Relaxed structures: Ba2Cu2Cd2S5

Films of Ba2Cu2Cd2S5 with (100) faces were cut to different thicknesses. Each has the bulk's composition, and bare surfaces. The in-plane lattice was held at the bulk's, and all atoms relaxed.

The (100) surface of Ba2Cu2Cd2S5 (C2/m), 6.6 Å film, relaxed in HSE06:
11
Lattice="4.1182 0 0 0 9.2862 0 0 0 17.4874" pbc="T T F"
Ba 0 5.506 6.723
S 0 8.965 6.694
Cu 0 1.983 6.756
S 2.059 3.127 6.824
Cd 2.059 9.006 8.111
S 2.059 6.302 8.744
Cd 2.059 3.598 9.377
S 2.059 0.19 10.663
Cu 0 1.335 10.732
S 0 3.639 10.793
Ba 0 7.098 10.765

The (100) surface of Ba2Cu2Cd2S5 (C2/m), 6.6 Å film, relaxed in PBEsol:
11
Lattice="4.052 0 0 0 9.062 0 0 0 17.4874" pbc="T T F"
S 0 8.71 6.621
Ba 0 5.338 6.745
Cu 0 1.896 6.865
S 2.026 2.967 6.897
Cd 2.026 8.808 8.069
S 2.026 6.15 8.744
Cd 2.026 3.491 9.418
S 2.026 0.271 10.591
Cu 0 1.341 10.622
Ba 0 6.961 10.743
S 0 3.59 10.867

The (100) surface of Ba2Cu2Cd2S5 (C2/m), 6.6 Å film, relaxed in r2SCAN:
11
Lattice="4.102 0 0 0 9.2058 0 0 0 17.4874" pbc="T T F"
S 0 8.847 6.614
Ba 0 5.426 6.72
Cu 0 1.917 6.838
S 2.051 3.007 6.89
Cd 2.051 8.953 8.055
S 2.051 6.247 8.744
Cd 2.051 3.541 9.433
S 2.051 0.282 10.598
Cu 0 1.373 10.649
Ba 0 7.069 10.768
S 0 3.648 10.873

The (100) surface of Ba2Cu2Cd2S5 (C2/m), 13.2 Å film, relaxed in HSE06:
22
Lattice="4.1182 0 0 0 9.2862 0 0 0 24.1082" pbc="T T F"
S 0 8.9 6.494
Cu 0 1.936 6.683
S 2.059 3.108 6.776
Ba 0 5.598 6.771
Cd 2.059 8.884 7.922
S 2.059 6.274 8.846
Cd 2.059 3.639 9.26
S 2.059 0.277 10.387
Cu 0 1.284 10.352
S 0 3.556 10.775
Ba 0 7.148 11.09
Ba 2.059 2.472 13.018
S 2.059 6.064 13.333
S 0 0.057 13.721
Cu 2.059 8.336 13.756
Cd 0 5.981 14.849
S 0 3.346 15.263
Cd 0 0.736 16.186
Ba 2.059 4.022 17.337
S 0 6.512 17.333
Cu 2.059 7.684 17.425
S 2.059 0.72 17.614

The (100) surface of Ba2Cu2Cd2S5 (C2/m), 13.2 Å film, relaxed in PBEsol:
22
Lattice="4.052 0 0 0 9.062 0 0 0 24.1082" pbc="T T F"
S 0 8.691 6.509
Cu 0 1.885 6.84
S 2.026 2.973 6.848
Ba 0 5.44 6.838
Cd 2.026 8.665 7.959
S 2.026 6.128 8.893
Cd 2.026 3.493 9.317
Cu 0 1.338 10.32
S 2.026 0.334 10.401
S 0 3.546 10.856
Ba 0 7.004 11.093
Ba 2.026 2.384 13.015
S 2.026 5.841 13.252
S 0 9.054 13.708
Cu 2.026 8.05 13.788
Cd 0 5.895 14.792
S 0 3.26 15.215
Cd 0 0.723 16.149
Ba 2.026 3.948 17.27
S 0 6.415 17.26
Cu 2.026 7.503 17.268
S 2.026 0.696 17.6

The (100) surface of Ba2Cu2Cd2S5 (C2/m), 13.2 Å film, relaxed in r2SCAN:
22
Lattice="4.102 0 0 0 9.2058 0 0 0 24.1082" pbc="T T F"
S 0 8.826 6.449
Cu 0 1.905 6.749
Ba 0 5.53 6.739
S 2.051 3.015 6.785
Cd 2.051 8.824 7.897
S 2.051 6.225 8.823
Cd 2.051 3.581 9.268
Cu 0 1.333 10.295
S 2.051 0.339 10.358
S 0 3.569 10.807
Ba 0 7.099 11.075
Ba 2.051 2.438 13.033
S 2.051 5.968 13.301
S 0 9.197 13.75
Cu 2.051 8.204 13.813
Cd 0 5.955 14.84
S 0 3.312 15.285
Cd 0 0.712 16.211
S 0 6.521 17.323
Ba 2.051 4.006 17.369
Cu 2.051 7.632 17.359
S 2.051 0.711 17.66

The (100) surface of Ba2Cu2Cd2S5 (C2/m), 19.9 Å film, relaxed in HSE06:
33
Lattice="4.1182 0 0 0 9.2862 0 0 0 30.729" pbc="T T F"
S 0 8.868 6.434
Cu 0 1.902 6.646
Ba 0 5.562 6.708
S 2.059 3.072 6.75
Cd 2.059 8.876 7.862
S 2.059 6.247 8.773
Cd 2.059 3.614 9.236
S 2.059 0.274 10.324
Cu 0 1.284 10.34
S 0 3.554 10.76
Ba 0 7.142 10.985
Ba 2.059 2.537 13.04
S 2.059 6.047 13.214
S 0 0.058 13.607
Cu 2.059 8.323 13.655
Cd 0 5.839 14.708
S 0 3.318 15.364
Cd 0 0.797 16.021
S 0 6.578 17.122
Cu 2.059 7.599 17.074
S 2.059 0.589 17.515
Ba 2.059 4.099 17.689
Ba 0 8.78 19.744
S 0 3.082 19.969
Cu 0 5.352 20.389
S 2.059 6.362 20.405
Cd 2.059 3.022 21.493
S 2.059 0.389 21.956
Cd 2.059 7.046 22.867
Ba 0 1.073 24.021
S 2.059 3.564 23.979
Cu 0 4.734 24.083
S 0 7.054 24.295

The (100) surface of Ba2Cu2Cd2S5 (C2/m), 19.9 Å film, relaxed in PBEsol:
33
Lattice="4.052 0 0 0 9.062 0 0 0 30.729" pbc="T T F"
S 0 8.654 6.506
Ba 0 5.396 6.829
Cu 0 1.845 6.856
S 2.026 2.934 6.877
Cd 2.026 8.65 7.957
S 2.026 6.099 8.875
Cd 2.026 3.464 9.348
S 2.026 0.34 10.394
Cu 0 1.346 10.359
S 0 3.552 10.895
Ba 0 7.007 11.041
Ba 2.026 2.45 13.09
S 2.026 5.85 13.187
S 0 0.001 13.628
Cu 2.026 8.057 13.749
Cd 0 5.735 14.7
S 0 3.238 15.364
Cd 0 0.741 16.029
Cu 2.026 7.481 16.98
S 0 6.475 17.101
S 2.026 0.626 17.542
Ba 2.026 4.026 17.638
Ba 0 8.53 19.688
S 0 2.923 19.834
S 2.026 6.135 20.335
Cu 0 5.13 20.37
Cd 2.026 3.012 21.381
S 2.026 0.376 21.854
Cd 2.026 6.887 22.772
Ba 0 1.079 23.9
S 2.026 3.542 23.852
Cu 0 4.631 23.873
S 0 6.883 24.223

The (100) surface of Ba2Cu2Cd2S5 (C2/m), 19.9 Å film, relaxed in r2SCAN:
33
Lattice="4.102 0 0 0 9.2058 0 0 0 30.729" pbc="T T F"
S 0 8.794 6.382
Cu 0 1.87 6.7
S 2.051 2.981 6.748
Ba 0 5.494 6.67
Cd 2.051 8.813 7.831
S 2.051 6.199 8.746
Cd 2.051 3.555 9.232
S 2.051 0.339 10.289
Cu 0 1.334 10.265
S 0 3.567 10.778
Ba 0 7.098 10.967
Ba 2.051 2.497 13.038
S 2.051 5.966 13.184
S 0 9.204 13.622
Cu 2.051 8.204 13.714
Cd 0 5.808 14.697
S 0 3.289 15.364
Cd 0 0.77 16.032
Cu 2.051 7.58 17.015
S 0 6.58 17.107
S 2.051 0.612 17.545
Ba 2.051 4.081 17.691
Ba 0 8.686 19.762
S 0 3.011 19.951
S 2.051 6.239 20.44
Cu 0 5.245 20.464
Cd 2.051 3.024 21.497
S 2.051 0.38 21.983
Cd 2.051 6.971 22.898
S 2.051 3.597 23.981
Cu 0 4.708 24.029
Ba 0 1.084 24.059
S 0 6.99 24.346
